Relaxed structures: BeCd3Te4

Shear strain was applied to BeCd3Te4 between [100] and [001]. The strain is the decrease of the right angle between them, in hundredths of a radian. Only the atoms relaxed in the strained cells.

BeCd3Te4 (I-42m), relaxed in HSE06 (VASP):
{"group": "I-42m", "cell": {"a": 6.329, "c": 12.582}, "sites": [["Be", "2b", 0, 0, 0.5], ["Cd", "2a", 0, 0, 0], ["Cd", "4d", 0, 0.5, 0.25], ["Te", "8i", 0.2239, 0.2239, 0.614]]}

BeCd3Te4 (I-42m), relaxed in PBEsol (GPAW):
{"group": "I-42m", "cell": {"a": 6.254, "c": 12.44}, "sites": [["Be", "2b", 0, 0, 0.5], ["Cd", "2a", 0, 0, 0], ["Cd", "4d", 0, 0.5, 0.25], ["Te", "8i", 0.2253, 0.2253, 0.6146]]}

BeCd3Te4 (I-42m), +1.12% shear strain between [100] and [001], relaxed in HSE06 (VASP):
{"group": "C2", "cell": {"a": 14.021, "b": 6.329, "c": 6.329, "beta": 116.19}, "sites": [["Be", "2b", 0, 0.5002, 0.5], ["Cd", "2a", 0, 0.9995, 0], ["Cd", "4c", 0.25, 0.9982, 0.7505], ["Te", "4c", 0.114, 0.2771, 0.8374], ["Te", "4c", 0.114, 0.7249, 0.3896]]}

BeCd3Te4 (I-42m), +1.12% shear strain between [100] and [001], relaxed in PBEsol (GPAW):
{"group": "C2", "cell": {"a": 13.861, "b": 6.254, "c": 6.255, "beta": 116.18}, "sites": [["Be", "2b", 0, 0.5001, 0.5], ["Cd", "2a", 0, 0.9993, 0], ["Cd", "4c", 0.25, 0.9982, 0.7505], ["Te", "4c", 0.1145, 0.2758, 0.8393], ["Te", "4c", 0.1146, 0.7263, 0.3889]]}

BeCd3Te4 (I-42m), +1.12% shear strain between [100] and [001], relaxed in r2SCAN (VASP):
{"group": "C2", "cell": {"a": 14.028, "b": 6.337, "c": 6.337, "beta": 116.21}, "sites": [["Be", "2b", 0, 0.5003, 0.5], ["Cd", "2a", 0, 0.9995, 0], ["Cd", "4c", 0.25, 0.9981, 0.7506], ["Te", "4c", 0.1143, 0.2764, 0.8384], ["Te", "4c", 0.1144, 0.7256, 0.3893]]}

BeCd3Te4 (I-42m), +2.25% shear strain between [100] and [001], relaxed in HSE06 (VASP):
{"group": "C2", "cell": {"a": 13.957, "b": 6.329, "c": 6.329, "beta": 115.67}, "sites": [["Be", "2b", 0, 0.5004, 0.5], ["Cd", "2a", 0, 0.999, 0], ["Cd", "4c", 0.25, 0.9963, 0.751], ["Te", "4c", 0.114, 0.2781, 0.8369], ["Te", "4c", 0.1141, 0.7258, 0.3891]]}

BeCd3Te4 (I-42m), +2.25% shear strain between [100] and [001], relaxed in PBEsol (GPAW):
{"group": "C2", "cell": {"a": 13.798, "b": 6.254, "c": 6.255, "beta": 115.66}, "sites": [["Be", "2b", 0, 0.5001, 0.5], ["Cd", "2a", 0, 0.9986, 0], ["Cd", "4c", 0.25, 0.9964, 0.7511], ["Te", "4c", 0.1145, 0.2769, 0.8389], ["Te", "4c", 0.1147, 0.7274, 0.3885]]}

BeCd3Te4 (I-42m), +2.25% shear strain between [100] and [001], relaxed in r2SCAN (VASP):
{"group": "C2", "cell": {"a": 13.964, "b": 6.337, "c": 6.337, "beta": 115.69}, "sites": [["Be", "2b", 0, 0.5006, 0.5], ["Cd", "2a", 0, 0.9989, 0], ["Cd", "4c", 0.25, 0.9962, 0.7511], ["Te", "4c", 0.1143, 0.2774, 0.8378], ["Te", "4c", 0.1145, 0.7266, 0.3888]]}

BeCd3Te4 (I-42m), +3.38% shear strain between [100] and [001], relaxed in HSE06 (VASP):
{"group": "C2", "cell": {"a": 13.894, "b": 6.329, "c": 6.33, "beta": 115.15}, "sites": [["Be", "2b", 0, 0.5006, 0.5], ["Cd", "2a", 0, 0.9983, 0], ["Cd", "4c", 0.25, 0.9946, 0.7516], ["Te", "4c", 0.114, 0.2791, 0.8365], ["Te", "4c", 0.1142, 0.7268, 0.3888]]}

BeCd3Te4 (I-42m), +3.38% shear strain between [100] and [001], relaxed in PBEsol (GPAW):
{"group": "C2", "cell": {"a": 13.735, "b": 6.254, "c": 6.255, "beta": 115.14}, "sites": [["Be", "2b", 0, 0.5003, 0.5], ["Cd", "2a", 0, 0.9982, 0], ["Cd", "4c", 0.2499, 0.9944, 0.7515], ["Te", "4c", 0.1145, 0.278, 0.8384], ["Te", "4c", 0.1147, 0.7284, 0.3879]]}

BeCd3Te4 (I-42m), +3.38% shear strain between [100] and [001], relaxed in r2SCAN (VASP):
{"group": "C2", "cell": {"a": 13.9, "b": 6.337, "c": 6.338, "beta": 115.17}, "sites": [["Be", "2b", 0, 0.5009, 0.5], ["Cd", "2a", 0, 0.9986, 0], ["Cd", "4c", 0.2499, 0.9941, 0.7516], ["Te", "4c", 0.1143, 0.2785, 0.8373], ["Te", "4c", 0.1145, 0.7276, 0.3882]]}
